Crystal record: AgNi3Cu2 (P-3m1)

This crystal was modelled from CoNi3Cu2 (P-3m1) by replacing Co by Ag.

How was it computed?
Structure relaxed by r2SCAN in our DFT code. Relaxed separately: the hybrid HSE06 (our DFT code), PBEsol (our DFT code) and the machine-learned potential PET-OMat-S.

Computing times, on virtual CPUs of a shared AMD EPYC server
Method | k-points | One run
r2SCAN (our DFT code) | 8×8×6 | 1.7 min on 2 CPUs
PBEsol (our DFT code) | 8×8×6 | 2.1 min on 1 CPU
r2SCAN+rVV10 (our DFT code) | 8×8×6 | 65 s on 2 CPUs
MVS (VASP) | 8×8×6 | not given
HSEsol (our DFT code) | 8×8×6 | 2.4 min on 16 CPUs
HSE06 (our DFT code) | 8×8×6 | 7.9 min on 16 CPUs
PET-OMat-S | n/a | under 1 s on 1 CPU
PBEsol+DMFT (w2dynamics) | 8×8×6 | not given
One run is the wall time to compute the 12-atom cell from scratch, at fixed geometry with those k-points, plus any analysis of its bands, orbitals and charges, which differs between methods. DMFT's k-points and times are for primitive cells, which can have fewer atoms, and one run covers its bands and all the iterations of its loop.

r2SCAN tends to overstate a metal's moments. HSE06 tends to make a metal's bands too wide and its moments too large, so a GGA is often nearer to measurement. The density of states is a broadened average over interpolated bands, and can be 20% or more from the value at the Fermi level itself. Bulk AgNi3Cu2 was computed with parallel spins. At its relaxed geometry under PBEsol, the lower of two antiparallel starts ends within 15 meV per magnetic atom, so the true order is left open. That test may not hold for r2SCAN, which finds much larger moments.

Where are the atoms?
The crystal is trigonal, P-3m1 (No. 164), with a = 5.129 Å, c = 6.264 Å. Its sites are Ag 2d (1/3, 2/3, 0.340); Ni 6i (0.3224, 0.1612, 0.328); Cu 1a (0, 0, 0), 3e (0, 1/2, 0).

What does the calculation predict?
Property | r2SCAN | HSE06 | PBEsol | PET-OMat-S
Formation energy (eV/atom) | 0.185 | n/a | 0.144 | 0.143
Spin moment per atom (μB) | 0.25 | 0.45 | 0.11 | n/a
Volume per atom (Å³) | 11.89 | n/a | 11.69 | 12.17
Bulk modulus (GPa) | 171 | n/a | 185 | 156
Density of states within 0.4 eV of E_F (states/eV per atom) | 0.90 | 0.25 | 1.26 | n/a
Shear modulus (GPa) | 63 | n/a | 69 | 61
Debye temperature from elasticity (K) | 375 | n/a | 392 | 371
Highest phonon at Γ (cm⁻¹) | n/a | n/a | 283 | 266

It has no band gap in r2SCAN, and the states at the Fermi level are mainly Ni d. It has none in HSE06 either. Dynamical mean-field theory (PBEsol+DMFT in w2dynamics; U = 8.5 eV and J = 0.93 eV on Ni d) describes the paramagnet at 600 K. Such results depend on U and J. The paramagnet is a Fermi liquid. It has a mass enhancement of 2.4 and no large unscreened d moment.

What is known of its stability?
At 0 K, PBEsol finds no imaginary vibration at the zone centre. In r2SCAN it is unstable against its elements.